Relaxed structures: CdZn3Te4

One point defect at a time was put into CdZn3Te4: Zn vacancy (site 1 of 2); Cd-on-Te antisite (next to 4 Zn); H interstitial. The perfect cell has 32 atoms. Its lattice was held, and the atoms relaxed.

CdZn3Te4 (P-4m2), relaxed in r2SCAN:
{"group": "P-4m2", "cell": {"a": 4.39, "c": 12.516}, "sites": [["Cd", "1d", 0, 0, 0.5], ["Te", "2g", 0, 0.5, 0.12], ["Te", "2g", 0, 0.5, 0.6405], ["Zn", "1a", 0, 0, 0], ["Zn", "2f", 0.5, 0.5, 0.2402]]}

A neutral Zn vacancy (site 1 of 2) in CdZn3Te4 (P-4m2), 32-atom cell, relaxed in r2SCAN:
{"group": "I-4m2", "cell": {"a": 8.78, "c": 25.033}, "sites": [["Cd", "2c", 0, 0.5, 0.25], ["Cd", "2d", 0, 0.5, 0.75], ["Cd", "4e", 0, 0, 0.2502], ["Te", "8i", 0, 0.241, 0.0562], ["Te", "8i", 0, 0.2497, 0.821], ["Te", "8i", 0, 0.2506, 0.321], ["Te", "8i", 0, 0.2511, 0.5598], ["Zn", "2b", 0, 0, 0.5], ["Zn", "4f", 0, 0.5, 0.0028], ["Zn", "16j", 0.2431, 0.2503, 0.1178]]}

A neutral Zn vacancy (site 1 of 2) in CdZn3Te4 (P-4m2), 32-atom cell, relaxed in PBEsol:
{"group": "I-4m2", "cell": {"a": 8.71, "c": 24.788}, "sites": [["Cd", "2c", 0, 0.5, 0.25], ["Cd", "2d", 0, 0.5, 0.75], ["Cd", "4e", 0, 0, 0.251], ["Te", "8i", 0, 0.2352, 0.0544], ["Te", "8i", 0, 0.249, 0.8208], ["Te", "8i", 0, 0.2516, 0.3216], ["Te", "8i", 0, 0.2519, 0.5597], ["Zn", "2b", 0, 0, 0.5], ["Zn", "4f", 0, 0.5, 0.0038], ["Zn", "16j", 0.2417, 0.2496, 0.1173]]}

A neutral Cd-on-Te antisite (next to 4 Zn) in CdZn3Te4 (P-4m2), 32-atom cell, relaxed in r2SCAN:
32
Lattice="0 8.7795 0 -8.7795 0 0 4.3898 4.3898 12.5163" pbc="T T T"
Zn 0 4.486 0.027
Zn 0 8.684 0.027
Te -4.39 2.195 1.435
Cd 0 2.195 1.51
Te -4.39 6.585 1.515
Te 0 6.585 1.583
Zn -6.527 2.195 2.914
Zn -2.253 2.195 2.914
Zn -6.554 6.585 3.057
Zn -2.226 6.585 3.057
Te -6.577 4.36 4.486
Te -2.203 4.36 4.486
Te -6.577 8.809 4.486
Te -2.203 8.809 4.486
Cd 0 4.39 6.244
Cd 0 8.78 6.244
Cd -4.39 4.403 6.265
Cd -4.39 8.766 6.265
Te -4.39 6.585 8.046
Te 0 6.585 8.019
Te -4.39 10.974 8.013
Te 0 10.974 8.012
Zn -2.193 6.585 9.522
Zn 2.193 6.585 9.522
Zn -2.201 10.974 9.501
Zn 2.201 10.974 9.501
Te -2.206 4.386 11.029
Te 2.206 4.386 11.029
Te -2.206 8.783 11.029
Te 2.206 8.783 11.029
Zn 0 8.807 12.505
Zn 0 13.142 12.505

A neutral Cd-on-Te antisite (next to 4 Zn) in CdZn3Te4 (P-4m2), 32-atom cell, relaxed in PBEsol:
32
Lattice="0 8.71 0 -8.71 0 0 4.355 4.355 12.3941" pbc="T T T"
Zn 0 4.435 0.032
Zn 0 8.629 0.032
Te -4.355 2.177 1.421
Cd 0 2.177 1.494
Te -4.355 6.532 1.498
Te 0 6.532 1.565
Zn -6.472 2.177 2.911
Zn -2.238 2.177 2.911
Zn -6.504 6.532 3.022
Zn -2.206 6.532 3.022
Te -6.526 4.329 4.447
Te -2.184 4.329 4.447
Te -6.526 8.736 4.447
Te -2.184 8.736 4.447
Cd -4.355 4.367 6.205
Cd 0 4.354 6.184
Cd -4.355 8.698 6.205
Cd 0 8.711 6.184
Te 0 6.532 7.933
Te -4.355 10.887 7.929
Te 0 10.887 7.927
Te -4.355 6.532 7.962
Zn -2.174 6.532 9.425
Zn 2.174 6.532 9.425
Zn -2.183 10.887 9.405
Zn 2.183 10.887 9.405
Te -2.19 4.352 10.918
Te 2.19 4.352 10.918
Te -2.19 8.713 10.918
Te 2.19 8.713 10.918
Zn 0 8.738 12.376
Zn 0 13.037 12.376

A neutral H interstitial in CdZn3Te4 (P-4m2), 32-atom cell, relaxed in r2SCAN:
33
Lattice="0 8.7795 0 -8.7795 0 0 4.3898 4.3898 12.5163" pbc="T T T"
Zn -8.7 4.352 0.047
Zn -4.469 4.352 0.047
Te -4.39 6.606 1.441
Te 0 6.606 1.441
Te -4.438 2.174 1.544
Te 0.049 2.174 1.544
Zn -2.195 6.622 2.937
Zn -2.195 2.211 2.962
Zn -6.585 6.593 2.951
Zn -6.585 2.167 3.079
Te -2.195 4.431 4.409
Te -6.585 4.418 4.474
Te -6.585 8.741 4.511
Te -2.195 8.799 4.45
Cd -4.359 4.449 6.182
Cd -0.031 4.449 6.182
Cd -4.372 8.822 6.22
Cd -0.018 8.822 6.22
Te -4.359 11.041 7.937
Te -0.03 11.041 7.937
Te -4.363 6.625 7.965
Te -0.027 6.625 7.965
Zn 2.195 11.326 9.319
Zn 2.195 6.596 9.361
Zn -2.195 6.619 9.491
Zn -2.195 11.033 9.466
H 2.195 10.18 10.489
Te -2.195 4.429 10.978
Te 2.195 4.544 11.01
Te -2.195 8.819 10.971
Te 2.195 8.376 11.265
Zn -4.375 4.43 12.484
Zn -0.015 4.43 12.484

A neutral H interstitial in CdZn3Te4 (P-4m2), 32-atom cell, relaxed in PBEsol:
33
Lattice="0 8.71 0 -8.71 0 0 4.355 4.355 12.3941" pbc="T T T"
Zn -8.625 4.322 0.049
Zn -4.44 4.322 0.049
Te -4.354 6.557 1.429
Te -0.001 6.558 1.429
Te -4.406 2.159 1.53
Te 0.051 2.159 1.53
Zn -2.178 2.198 2.927
Zn -6.532 6.541 2.922
Zn -2.177 6.573 2.914
Zn -6.533 2.149 3.057
Te -6.533 4.385 4.434
Te -2.177 4.395 4.367
Te -2.178 8.736 4.407
Te -6.532 8.668 4.471
Cd -4.324 4.406 6.119
Cd -0.031 4.406 6.12
Cd -4.336 8.752 6.155
Cd -0.019 8.752 6.155
Te -4.319 6.569 7.874
Te -0.036 6.569 7.874
Te -4.329 10.949 7.858
Te -0.026 10.949 7.858
Zn 2.177 6.547 9.237
Zn 2.178 11.232 9.236
Zn -2.178 6.566 9.398
Zn -2.177 10.946 9.365
H 2.177 10.1 10.437
Te -2.177 4.392 10.868
Te 2.177 4.525 10.904
Te -2.177 8.752 10.858
Te 2.178 8.287 11.163
Zn -4.339 4.398 12.362
Zn -0.016 4.398 12.362
